Relaxed structures: SiSn

One point defect at a time was put into SiSn: Si-on-Sn antisite; Sn interstitial. The perfect cell has 36 atoms. Its lattice was held, and the atoms relaxed.

SiSn (P3m1), relaxed in PBE (Quantum ESPRESSO):
{"group": "P3m1", "cell": {"a": 4.278, "c": 7.045}, "sites": [["Si", "1b", "1/3", "2/3", 0.8752], ["Si", "1c", "2/3", "1/3", 0.3753], ["Sn", "1b", "1/3", "2/3", 0.5008], ["Sn", "1c", "2/3", "1/3", 0.0008]]}

A neutral Si-on-Sn antisite in SiSn (P3m1), 36-atom cell, relaxed in PBE (Quantum ESPRESSO):
{"group": "R3m", "cell": {"a": 12.834, "c": 21.135}, "sites": [["Si", "3a", 0, 0, 0.0044], ["Si", "3a", 0, 0, 0.3476], ["Si", "3a", 0, 0, 0.6799], ["Si", "3a", 0, 0, 0.8887], ["Si", "9b", 0.207, 0.1035, 0.8508], ["Si", "9b", 0.2207, 0.1103, 0.1792], ["Si", "9b", 0.2221, 0.4442, 0.1808], ["Si", "18c", 0.0011, 0.3337, 0.3479], ["Sn", "3a", 0, 0, 0.2228], ["Sn", "3a", 0, 0, 0.5554], ["Sn", "9b", 0.2196, 0.1098, 0.7247], ["Sn", "9b", 0.2197, 0.1098, 0.0534], ["Sn", "9b", 0.2222, 0.4444, 0.056], ["Sn", "18c", 0.001, 0.3315, 0.8893]]}

A neutral Sn interstitial in SiSn (P3m1), 36-atom cell, relaxed in PBE (Quantum ESPRESSO):
37
Lattice="0 -7.4098 7.0449 6.4171 -3.7049 -7.0449 6.4171 3.7049 7.0449" pbc="T T T"
Si 6.362 -6.161 -4.472
Sn 4.214 -2.433 -4.476
Si 8.517 -2.429 -4.472
Si 6.359 -3.671 -1.789
Si 6.383 -8.645 -1.013
Si 4.316 -4.88 -0.954
Si 8.445 -4.876 -0.969
Si 6.384 -1.298 -0.954
Si 10.679 -1.205 -1.013
Si 2.007 -1.159 -0.922
Sn 6.371 -6.237 -0.014
Sn 4.136 -2.388 -0.035
Sn 8.587 -2.399 -0.014
Si 2.069 -6.13 2.558
Si 6.364 -6.068 2.6
Si 10.65 -6.149 2.569
Si 8.437 -2.477 2.6
Si 4.234 -2.444 2.603
Si 6.343 1.273 2.558
Sn 8.508 -4.912 3.442
Sn 2.071 -1.196 3.432
Sn 6.485 -8.509 3.485
Sn 4.199 -4.909 3.475
Sn 10.612 -1.362 3.485
Sn 6.351 -1.181 3.475
Si 4.226 -4.915 6.11
Si 8.476 -4.894 6.06
Si 6.37 -1.203 6.11
Sn 10.638 -6.142 6.81
Sn 2.076 -6.123 6.994
Sn 6.371 -6.138 6.98
Sn 4.246 -2.451 6.981
Sn 8.501 -2.448 6.98
Sn 6.34 1.263 6.994
Sn 4.227 -4.923 10.459
Sn 6.377 -1.199 10.459
Sn 8.363 -4.828 10.561
